Relaxed structures: Al3AsSb2

Films of Al3AsSb2 with (10-10) faces were cut to different thicknesses. Each has the bulk's composition, and bare surfaces. The in-plane lattice was held at the bulk's, and all atoms relaxed.

Al3AsSb2 (P63mc), relaxed in LDA (our DFT code):
{"group": "P6_3mc", "cell": {"a": 4.193, "c": 20.754}, "sites": [["Al", "2b", "1/3", "2/3", 0.3399], ["Al", "2b", "1/3", "2/3", 0.6663], ["Al", "2b", "1/3", "2/3", 0.9928], ["As", "2b", "1/3", "2/3", 0.8744], ["Sb", "2b", "1/3", "2/3", 0.2123], ["Sb", "2b", "1/3", "2/3", 0.5392]]}

The (10-10) surface of Al3AsSb2 (P63mc), 3.7 Å film, relaxed in HSE06 (our DFT code):
12
Lattice="4.2358 0 0 0 20.9525 0 0 0 14.2205" pbc="T T F"
Sb 2.118 9.466 5.991
Sb 2.118 16.429 6.082
As 2.118 2.47 6.507
Al 0 10.716 6.845
Al 0 17.623 7.013
Al 0 3.537 7.132
Al 2.118 14.014 7.088
Al 2.118 7.147 7.207
Al 2.118 0.24 7.375
As 0 12.946 7.713
Sb 0 5.953 8.138
Sb 0 19.942 8.229

The (10-10) surface of Al3AsSb2 (P63mc), 3.7 Å film, relaxed in PBEsol (VASP):
12
Lattice="4.2334 0 0 0 20.9637 0 0 0 14.2205" pbc="T T F"
Sb 2.117 9.464 5.952
Sb 2.117 16.446 6.048
As 2.117 2.472 6.51
Al 0 10.719 6.831
Al 0 17.632 7.017
Al 2.117 14.021 7.059
Al 0 3.539 7.161
Al 2.117 7.151 7.203
Al 2.117 0.237 7.389
As 0 12.954 7.711
Sb 0 5.964 8.173
Sb 0 19.946 8.269

The (10-10) surface of Al3AsSb2 (P63mc), 3.7 Å film, relaxed in r2SCAN (our DFT code):
12
Lattice="4.2388 0 0 0 20.9943 0 0 0 14.2205" pbc="T T F"
Sb 2.119 9.493 6.019
Sb 2.119 16.457 6.108
As 2.119 2.477 6.512
Al 0 10.739 6.869
Al 0 17.655 7.023
Al 0 3.54 7.12
Al 2.119 14.037 7.101
Al 2.119 7.158 7.198
Al 2.119 0.241 7.352
As 0 12.974 7.709
Sb 0 5.959 8.112
Sb 0 19.99 8.202

The (10-10) surface of Al3AsSb2 (P63mc), 3.7 Å film, relaxed in LDA (our DFT code):
12
Lattice="4.194 0 0 0 20.7458 0 0 0 14.2205" pbc="T T F"
Sb 2.097 9.375 5.993
Sb 2.097 16.269 6.084
As 2.097 2.449 6.501
Al 0 10.607 6.858
Al 0 17.446 7.023
Al 0 3.501 7.139
Al 2.097 13.873 7.082
Al 2.097 7.073 7.197
Al 2.097 0.234 7.362
As 0 12.822 7.719
Sb 0 5.896 8.136
Sb 0 19.748 8.228

The (10-10) surface of Al3AsSb2 (P63mc), 7.3 Å film, relaxed in HSE06 (our DFT code):
24
Lattice="4.2358 0 0 0 20.9525 0 0 0 17.8819" pbc="T T F"
Sb 2.118 16.447 6.147
Sb 2.118 9.813 6.203
As 2.118 2.65 6.368
Al 2.118 0.383 7.033
Al 2.118 7.382 7.064
Al 2.118 14.114 7.258
Al 0 3.213 7.58
Al 0 17.179 7.579
Sb 0 19.929 7.631
Sb 0 5.966 7.679
Al 0 10.433 7.694
As 0 12.971 7.888
As 0 2.495 9.994
Sb 0 16.443 10.202
Al 0 20.909 10.187
Al 0 6.703 10.303
Sb 0 9.453 10.251
Al 0 13.689 10.302
Al 2.118 3.638 10.624
Al 2.118 10.859 10.849
Al 2.118 17.858 10.818
As 2.118 13.126 11.514
Sb 2.118 5.97 11.735
Sb 2.118 20.29 11.679

The (10-10) surface of Al3AsSb2 (P63mc), 7.3 Å film, relaxed in PBEsol (VASP):
24
Lattice="4.2334 0 0 0 20.9637 0 0 0 17.8819" pbc="T T F"
Sb 2.117 16.463 6.144
Sb 2.117 9.847 6.214
As 2.117 2.666 6.367
Al 2.117 0.399 7.073
Al 2.117 7.419 7.117
Al 2.117 14.138 7.297
Al 0 3.198 7.603
Al 0 17.158 7.61
Sb 0 19.912 7.599
Sb 0 5.956 7.651
Al 0 10.424 7.737
As 0 12.965 7.875
As 0 2.483 10.007
Al 0 20.905 10.145
Sb 0 16.437 10.231
Al 0 6.676 10.272
Sb 0 9.43 10.283
Al 0 13.68 10.279
Al 2.117 3.656 10.585
Al 2.117 10.881 10.809
Al 2.117 17.901 10.765
As 2.117 13.148 11.515
Sb 2.117 5.981 11.738
Sb 2.117 20.329 11.667

The (10-10) surface of Al3AsSb2 (P63mc), 7.3 Å film, relaxed in r2SCAN (our DFT code):
24
Lattice="4.2388 0 0 0 20.9943 0 0 0 17.8819" pbc="T T F"
Sb 2.119 9.835 6.215
Sb 2.119 16.471 6.16
As 2.119 2.653 6.385
Al 2.119 0.38 7.013
Al 2.119 7.395 7.049
Al 2.119 14.131 7.251
Al 0 3.227 7.583
Al 0 17.218 7.585
Sb 0 19.97 7.615
Sb 0 5.981 7.664
Al 0 10.463 7.704
As 0 12.998 7.884
As 0 2.501 9.998
Sb 0 16.478 10.218
Al 0 20.96 10.177
Al 0 6.721 10.297
Sb 0 9.472 10.267
Al 0 13.724 10.299
Al 2.119 3.634 10.631
Al 2.119 17.892 10.833
Al 2.119 10.877 10.869
As 2.119 13.15 11.497
Sb 2.119 5.974 11.722
Sb 2.119 20.332 11.666

The (10-10) surface of Al3AsSb2 (P63mc), 7.3 Å film, relaxed in LDA (our DFT code):
24
Lattice="4.194 0 0 0 20.7458 0 0 0 17.8819" pbc="T T F"
Sb 2.097 9.738 6.237
Sb 2.097 16.3 6.186
As 2.097 2.637 6.41
Al 2.097 0.382 7.073
Al 2.097 7.324 7.098
Al 2.097 13.981 7.281
Al 0 3.174 7.619
Al 0 16.995 7.623
Sb 0 19.712 7.631
Sb 0 5.895 7.665
Al 0 10.322 7.729
As 0 12.833 7.878
As 0 2.461 10.004
Sb 0 16.268 10.217
Al 0 20.695 10.153
Al 0 6.622 10.259
Sb 0 9.339 10.251
Al 0 13.547 10.263
Al 2.097 3.608 10.6
Al 2.097 10.754 10.809
Al 2.097 17.697 10.784
As 2.097 13.009 11.472
Sb 2.097 20.111 11.644
Sb 2.097 5.927 11.696

The (10-10) surface of Al3AsSb2 (P63mc), 11.0 Å film, relaxed in HSE06 (our DFT code):
36
Lattice="4.2358 0 0 0 20.9525 0 0 0 21.5433" pbc="T T F"
Sb 2.118 9.854 6.133
Sb 2.118 16.472 6.095
As 2.118 2.704 6.508
Al 2.118 7.435 7.019
Al 2.118 0.417 7.058
Al 2.118 14.175 7.258
Al 0 17.179 7.548
Sb 0 6.008 7.633
Al 0 10.486 7.621
Sb 0 19.936 7.603
Al 0 3.252 7.726
As 0 13.01 7.907
Al 0 0.044 10.109
As 0 2.539 10.119
Sb 0 9.603 10.148
Sb 0 16.443 10.129
Al 0 6.933 10.169
Al 0 13.757 10.297
Al 2.118 3.281 11.246
Sb 2.118 5.967 11.415
Al 2.118 10.521 11.435
As 2.118 13.015 11.424
Al 2.118 17.409 11.375
Sb 2.118 20.08 11.395
As 2.118 2.533 13.636
Al 2.118 13.728 13.817
Al 2.118 0.01 13.922
Sb 2.118 9.459 13.941
Sb 2.118 16.484 13.911
Al 2.118 6.702 13.996
Al 0 3.698 14.285
Al 0 10.893 14.485
Al 0 17.912 14.524
As 0 13.18 15.035
Sb 0 5.996 15.449
Sb 0 20.33 15.41

The (10-10) surface of Al3AsSb2 (P63mc), 11.0 Å film, relaxed in PBEsol (VASP):
36
Lattice="4.2334 0 0 0 20.9637 0 0 0 21.5433" pbc="T T F"
Sb 2.117 9.885 6.132
Sb 2.117 16.492 6.082
As 2.117 2.719 6.506
Al 2.117 0.432 7.105
Al 2.117 7.475 7.073
Al 2.117 14.208 7.299
Sb 0 6.003 7.613
Al 0 10.494 7.64
Al 0 17.164 7.563
Sb 0 19.922 7.583
Al 0 3.246 7.739
As 0 13.016 7.908
Al 0 0.034 10.082
As 0 2.529 10.122
Sb 0 16.437 10.142
Al 0 6.929 10.15
Sb 0 9.603 10.16
Al 0 13.748 10.298
Al 2.117 3.266 11.246
Sb 2.117 5.955 11.401
As 2.117 13.011 11.422
Al 2.117 17.411 11.393
Sb 2.117 20.085 11.383
Al 2.117 10.516 11.461
As 2.117 2.534 13.635
Al 2.117 13.728 13.804
Al 2.117 0.012 13.904
Sb 2.117 16.485 13.93
Al 2.117 6.682 13.98
Sb 2.117 9.441 13.96
Al 0 3.726 14.244
Al 0 10.914 14.438
Al 0 17.957 14.47
As 0 13.201 15.038
Sb 0 20.367 15.411
Sb 0 6.01 15.462

The (10-10) surface of Al3AsSb2 (P63mc), 11.0 Å film, relaxed in r2SCAN (our DFT code):
36
Lattice="4.2388 0 0 0 20.9943 0 0 0 21.5433" pbc="T T F"
Sb 2.119 9.876 6.142
Sb 2.119 16.498 6.105
As 2.119 2.704 6.53
Al 2.119 0.413 7.047
Al 2.119 7.448 7.002
Al 2.119 14.19 7.248
Sb 0 6.021 7.616
Al 0 10.516 7.628
Al 0 17.216 7.554
Sb 0 19.975 7.59
Al 0 3.265 7.733
As 0 13.036 7.903
Al 0 0.049 10.103
As 0 2.544 10.125
Sb 0 16.476 10.139
Al 0 6.949 10.159
Sb 0 9.622 10.155
Al 0 13.786 10.296
Al 2.119 3.289 11.248
Sb 2.119 5.979 11.404
Al 2.119 10.546 11.44
As 2.119 13.041 11.419
Al 2.119 17.446 11.384
Sb 2.119 20.119 11.388
As 2.119 2.539 13.64
Al 2.119 13.762 13.811
Al 2.119 0.018 13.916
Sb 2.119 16.519 13.928
Al 2.119 6.719 13.99
Sb 2.119 9.478 13.953
Al 0 3.693 14.295
Al 0 10.911 14.496
Al 0 17.945 14.541
As 0 13.201 15.014
Sb 0 6.001 15.439
Sb 0 20.373 15.402

The (10-10) surface of Al3AsSb2 (P63mc), 11.0 Å film, relaxed in LDA (our DFT code):
36
Lattice="4.194 0 0 0 20.7458 0 0 0 21.5433" pbc="T T F"
Sb 2.097 16.326 6.141
Sb 2.097 9.777 6.184
As 2.097 2.692 6.568
Al 2.097 0.417 7.121
Al 2.097 7.38 7.08
Al 2.097 14.046 7.303
Sb 0 5.941 7.647
Al 0 16.997 7.595
Sb 0 19.72 7.623
Al 0 10.384 7.665
Al 0 3.221 7.778
As 0 12.879 7.925
Al 0 0.036 10.099
As 0 2.506 10.139
Sb 0 16.27 10.148
Al 0 6.859 10.16
Sb 0 9.504 10.162
Al 0 13.61 10.293
Al 2.097 3.237 11.25
Sb 2.097 5.897 11.396
Al 2.097 10.408 11.444
As 2.097 12.879 11.405
Al 2.097 17.232 11.384
Sb 2.097 19.877 11.381
As 2.097 2.506 13.618
Al 2.097 13.594 13.765
Al 2.097 0.011 13.878
Al 2.097 6.624 13.948
Sb 2.097 9.347 13.92
Sb 2.097 16.314 13.896
Al 0 3.673 14.24
Al 0 10.79 14.422
Al 0 17.753 14.463
As 0 13.065 14.975
Sb 0 5.953 15.403
Sb 0 20.15 15.36
